Crystal record: PbHgZnTe3 (I4mm)

The starting structure is that of PbTe (Fm-3m), with 1/3 of the Pb replaced by Hg and 1/3 of the Pb replaced by Zn in one ordered arrangement.

r2SCAN: meta-GGA DFT (VASP), gave the structure
HSE06: hybrid DFT (VASP), at the r2SCAN geometry
PBEsol: plane-wave DFT (VASP), relaxed for itself
PET-MAD-S 1.6: machine-learned potential, relaxed for itself

Computing times, on virtual CPUs of a shared Intel Xeon server
Method | k-points | One run
r2SCAN (VASP) | 9×9×9 | not given
r2SCAN (GPAW) | 9×9×9 | 13 min on 8 CPUs
PBEsol (VASP) | 9×9×9 | not given
SCAN (VASP) | 9×9×9 | not given
OFR2 (VASP) | 9×9×9 | not given
HSE06 (VASP) | 8×8×8 | not given
PET-MAD-S 1.6 | n/a | under 1 s on 1 CPU
One run is the wall time to compute the 6-atom cell from scratch, at fixed geometry with those k-points, plus any analysis of its bands, orbitals and charges, which differs between methods. HSE06 (VASP) takes its exact exchange from every second k-point along each axis.

A machine-learned potential finds that this structure, once disturbed, distorts and gains at least 135 meV per atom. HSE06 tends to make a metal's bands too wide and its moments too large, so a GGA is often nearer to measurement. The density of states is a broadened average over interpolated bands, and can be 20% or more from the value at the Fermi level itself.

Method | Formation energy (eV/atom) | Volume per atom (Å³) | Density of states at E_F (states/eV per atom)
r2SCAN | −0.195 | 29.12 | 0.48
HSE06 | n/a | n/a | 0.39
PBEsol | −0.131 | 27.89 | 0.48
PET-MAD-S 1.6 | −0.218 | 29.26 | n/a

It has no band gap in r2SCAN, and the states at the Fermi level are mainly Te p. It has none in HSE06 either.

At 0 K, PET-MAD-S 1.6 finds it unstable, with imaginary vibration at the zone centre (down to 95i cm⁻¹).

The crystal is tetragonal (I4mm). Its primitive cell in extended XYZ format, in Å:
6
Lattice="0 -4.3826 0 -4.3826 0 0 2.1913 -2.1913 -9.0973" pbc="T T T"
Zn 0 -4.383 -3.043
Te 0 -4.383 -0.232
Te -2.191 -2.191 -3.023
Te 0 -4.383 -5.817
Hg -2.191 -2.191 -6.1
Pb 0 -4.383 -9.076